Relaxed structures: In2Al2N3As

Hydrostatic pressure was applied to In2Al2N3As. The atoms and the lattice relaxed at each pressure.

In2Al2N3As (Cmm2), relaxed in SG4 (VASP):
{"group": "Cmm2", "cell": {"a": 6.79, "b": 7.2, "c": 5.001}, "sites": [["Al", "4e", 0, 0.2835, 0.5233], ["As", "2a", 0, 0, 0.2924], ["In", "4d", 0.2312, 0.5, 0.9672], ["N", "2b", 0, 0.5, 0.3022], ["N", "4c", 0.25, 0.25, 0.7123]]}

In2Al2N3As (Cmm2), relaxed in PBEsol+D3 (GPAW):
{"group": "Cmm2", "cell": {"a": 6.798, "b": 7.156, "c": 4.987}, "sites": [["Al", "4e", 0, 0.2818, 0.5239], ["As", "2a", 0, 0, 0.2865], ["In", "4d", 0.2288, 0.5, 0.9684], ["N", "2b", 0, 0.5, 0.3009], ["N", "4c", 0.25, 0.25, 0.714]]}

In2Al2N3As (Cmm2), relaxed in MS2 (VASP):
{"group": "Cmm2", "cell": {"a": 6.792, "b": 7.205, "c": 5.023}, "sites": [["Al", "4e", 0, 0.2823, 0.5235], ["As", "2a", 0, 0, 0.2897], ["In", "4d", 0.2305, 0.5, 0.967], ["N", "2b", 0, 0.5, 0.3067], ["N", "4c", 0.25, 0.25, 0.7113]]}

In2Al2N3As (Cmm2), relaxed in HSE12 (VASP):
{"group": "Cmm2", "cell": {"a": 6.843, "b": 7.144, "c": 4.975}, "sites": [["Al", "4e", 0, 0.2809, 0.5216], ["As", "2a", 0, 0, 0.2866], ["In", "4d", 0.2319, 0.5, 0.9708], ["N", "2b", 0, 0.5, 0.3014], ["N", "4c", 0.25, 0.25, 0.7136]]}

In2Al2N3As (Cmm2), at 1.5 GPa, relaxed in r2SCAN (our DFT code):
{"group": "Cmm2", "cell": {"a": 6.81, "b": 7.156, "c": 5.0}, "sites": [["Al", "4e", 0, 0.2812, 0.5224], ["As", "2a", 0, 0, 0.2875], ["In", "4d", 0.2303, 0.5, 0.9695], ["N", "2b", 0, 0.5, 0.3038], ["N", "4c", 0.25, 0.25, 0.7124]]}

In2Al2N3As (Cmm2), at 1.5 GPa, relaxed in PBEsol (our DFT code):
{"group": "Cmm2", "cell": {"a": 6.783, "b": 7.172, "c": 4.986}, "sites": [["Al", "4e", 0, 0.2828, 0.5231], ["As", "2a", 0, 0, 0.2909], ["In", "4d", 0.2308, 0.5, 0.9679], ["N", "2b", 0, 0.5, 0.3011], ["N", "4c", 0.25, 0.25, 0.713]]}

In2Al2N3As (Cmm2), at 1.5 GPa, relaxed in PBEsol+D3 (GPAW):
{"group": "Cmm2", "cell": {"a": 6.773, "b": 7.132, "c": 4.966}, "sites": [["Al", "4e", 0, 0.2818, 0.5239], ["As", "2a", 0, 0, 0.2869], ["In", "4d", 0.2287, 0.5, 0.9683], ["N", "2b", 0, 0.5, 0.3006], ["N", "4c", 0.25, 0.25, 0.7141]]}

In2Al2N3As (Cmm2), at 1.5 GPa, relaxed in MS2 (VASP):
{"group": "Cmm2", "cell": {"a": 6.767, "b": 7.184, "c": 4.999}, "sites": [["Al", "4e", 0, 0.2824, 0.5236], ["As", "2a", 0, 0, 0.2902], ["In", "4d", 0.2304, 0.5, 0.967], ["N", "2b", 0, 0.5, 0.3062], ["N", "4c", 0.25, 0.25, 0.7112]]}

In2Al2N3As (Cmm2), at 1.5 GPa, relaxed in HSE06 (VASP):
{"group": "Cmm2", "cell": {"a": 6.8, "b": 7.151, "c": 4.987}, "sites": [["Al", "4e", 0, 0.2819, 0.522], ["As", "2a", 0, 0, 0.2897], ["In", "4d", 0.2318, 0.5, 0.9692], ["N", "2b", 0, 0.5, 0.3005], ["N", "4c", 0.25, 0.25, 0.7137]]}

In2Al2N3As (Cmm2), at 1.5 GPa, relaxed in HSE12 (VASP):
{"group": "Cmm2", "cell": {"a": 6.817, "b": 7.123, "c": 4.954}, "sites": [["Al", "4e", 0, 0.281, 0.5217], ["As", "2a", 0, 0, 0.287], ["In", "4d", 0.2317, 0.5, 0.9707], ["N", "2b", 0, 0.5, 0.3011], ["N", "4c", 0.25, 0.25, 0.7135]]}

In2Al2N3As (Cmm2), at 1.5 GPa, relaxed in LDA (CP2K):
{"group": "Cmm2", "cell": {"a": 6.739, "b": 7.123, "c": 4.954}, "sites": [["Al", "4e", 0, 0.2824, 0.5229], ["As", "2a", 0, 0, 0.2913], ["In", "4d", 0.2303, 0.5, 0.9682], ["N", "2b", 0, 0.5, 0.3025], ["N", "4c", 0.25, 0.25, 0.712]]}

In2Al2N3As (Cmm2), at 3 GPa, relaxed in r2SCAN (our DFT code):
{"group": "Cmm2", "cell": {"a": 6.785, "b": 7.134, "c": 4.98}, "sites": [["Al", "4e", 0, 0.2812, 0.5225], ["As", "2a", 0, 0, 0.2879], ["In", "4d", 0.2301, 0.5, 0.9694], ["N", "2b", 0, 0.5, 0.3034], ["N", "4c", 0.25, 0.25, 0.7124]]}

In2Al2N3As (Cmm2), at 3 GPa, relaxed in PBEsol (our DFT code):
{"group": "Cmm2", "cell": {"a": 6.757, "b": 7.15, "c": 4.965}, "sites": [["Al", "4e", 0, 0.2828, 0.5231], ["As", "2a", 0, 0, 0.2915], ["In", "4d", 0.2307, 0.5, 0.9678], ["N", "2b", 0, 0.5, 0.3007], ["N", "4c", 0.25, 0.25, 0.713]]}

In2Al2N3As (Cmm2), at 3 GPa, relaxed in PBEsol+D3 (GPAW):
{"group": "Cmm2", "cell": {"a": 6.748, "b": 7.11, "c": 4.946}, "sites": [["Al", "4e", 0, 0.2819, 0.524], ["As", "2a", 0, 0, 0.2874], ["In", "4d", 0.2286, 0.5, 0.9682], ["N", "2b", 0, 0.5, 0.3002], ["N", "4c", 0.25, 0.25, 0.7141]]}

In2Al2N3As (Cmm2), at 3 GPa, relaxed in MS2 (VASP):
{"group": "Cmm2", "cell": {"a": 6.743, "b": 7.162, "c": 4.978}, "sites": [["Al", "4e", 0, 0.2824, 0.5235], ["As", "2a", 0, 0, 0.2906], ["In", "4d", 0.2302, 0.5, 0.967], ["N", "2b", 0, 0.5, 0.3057], ["N", "4c", 0.25, 0.25, 0.7113]]}

In2Al2N3As (Cmm2), at 3 GPa, relaxed in HSE06 (VASP):
{"group": "Cmm2", "cell": {"a": 6.776, "b": 7.13, "c": 4.968}, "sites": [["Al", "4e", 0, 0.282, 0.522], ["As", "2a", 0, 0, 0.2901], ["In", "4d", 0.2317, 0.5, 0.9691], ["N", "2b", 0, 0.5, 0.3002], ["N", "4c", 0.25, 0.25, 0.7137]]}

In2Al2N3As (Cmm2), at 3 GPa, relaxed in HSE12 (VASP):
{"group": "Cmm2", "cell": {"a": 6.793, "b": 7.101, "c": 4.935}, "sites": [["Al", "4e", 0, 0.281, 0.5218], ["As", "2a", 0, 0, 0.2874], ["In", "4d", 0.2316, 0.5, 0.9706], ["N", "2b", 0, 0.5, 0.3008], ["N", "4c", 0.25, 0.25, 0.7135]]}

In2Al2N3As (Cmm2), at 3 GPa, relaxed in LDA (CP2K):
{"group": "Cmm2", "cell": {"a": 6.714, "b": 7.102, "c": 4.934}, "sites": [["Al", "4e", 0, 0.2825, 0.5228], ["As", "2a", 0, 0, 0.2919], ["In", "4d", 0.2303, 0.5, 0.9681], ["N", "2b", 0, 0.5, 0.3022], ["N", "4c", 0.25, 0.25, 0.712]]}

In2Al2N3As (Cmm2), at 4.5 GPa, relaxed in r2SCAN (our DFT code):
{"group": "Cmm2", "cell": {"a": 6.762, "b": 7.112, "c": 4.961}, "sites": [["Al", "4e", 0, 0.2812, 0.5225], ["As", "2a", 0, 0, 0.2882], ["In", "4d", 0.2299, 0.5, 0.9693], ["N", "2b", 0, 0.5, 0.3031], ["N", "4c", 0.25, 0.25, 0.7124]]}

In2Al2N3As (Cmm2), at 4.5 GPa, relaxed in PBEsol (our DFT code):
{"group": "Cmm2", "cell": {"a": 6.733, "b": 7.128, "c": 4.945}, "sites": [["Al", "4e", 0, 0.2829, 0.5231], ["As", "2a", 0, 0, 0.2919], ["In", "4d", 0.2305, 0.5, 0.9677], ["N", "2b", 0, 0.5, 0.3003], ["N", "4c", 0.25, 0.25, 0.7131]]}

In2Al2N3As (Cmm2), at 4.5 GPa, relaxed in SG4 (VASP):
{"group": "Cmm2", "cell": {"a": 6.713, "b": 7.133, "c": 4.937}, "sites": [["Al", "4e", 0, 0.2838, 0.5232], ["As", "2a", 0, 0, 0.2942], ["In", "4d", 0.2311, 0.5, 0.9668], ["N", "2b", 0, 0.5, 0.3007], ["N", "4c", 0.25, 0.25, 0.7125]]}

In2Al2N3As (Cmm2), at 4.5 GPa, relaxed in PBEsol+D3 (GPAW):
{"group": "Cmm2", "cell": {"a": 6.725, "b": 7.09, "c": 4.926}, "sites": [["Al", "4e", 0, 0.282, 0.524], ["As", "2a", 0, 0, 0.2879], ["In", "4d", 0.2285, 0.5, 0.9681], ["N", "2b", 0, 0.5, 0.2998], ["N", "4c", 0.25, 0.25, 0.7141]]}

In2Al2N3As (Cmm2), at 4.5 GPa, relaxed in MS2 (VASP):
{"group": "Cmm2", "cell": {"a": 6.716, "b": 7.13, "c": 4.967}, "sites": [["Al", "4e", 0, 0.282, 0.5237], ["As", "2a", 0, 0, 0.2891], ["In", "4d", 0.2286, 0.5, 0.9671], ["N", "2b", 0, 0.5, 0.3062], ["N", "4c", 0.25, 0.25, 0.7115]]}

In2Al2N3As (Cmm2), at 4.5 GPa, relaxed in HSE06 (VASP):
{"group": "Cmm2", "cell": {"a": 6.753, "b": 7.109, "c": 4.95}, "sites": [["Al", "4e", 0, 0.2821, 0.5221], ["As", "2a", 0, 0, 0.2906], ["In", "4d", 0.2316, 0.5, 0.969], ["N", "2b", 0, 0.5, 0.2998], ["N", "4c", 0.25, 0.25, 0.7137]]}

In2Al2N3As (Cmm2), at 4.5 GPa, relaxed in HSE12 (VASP):
{"group": "Cmm2", "cell": {"a": 6.77, "b": 7.082, "c": 4.916}, "sites": [["Al", "4e", 0, 0.281, 0.5218], ["As", "2a", 0, 0, 0.2877], ["In", "4d", 0.2314, 0.5, 0.9705], ["N", "2b", 0, 0.5, 0.3005], ["N", "4c", 0.25, 0.25, 0.7135]]}

In2Al2N3As (Cmm2), at 4.5 GPa, relaxed in LDA (CP2K):
{"group": "Cmm2", "cell": {"a": 6.69, "b": 7.081, "c": 4.914}, "sites": [["Al", "4e", 0, 0.2826, 0.5228], ["As", "2a", 0, 0, 0.2925], ["In", "4d", 0.2302, 0.5, 0.968], ["N", "2b", 0, 0.5, 0.3019], ["N", "4c", 0.25, 0.25, 0.712]]}
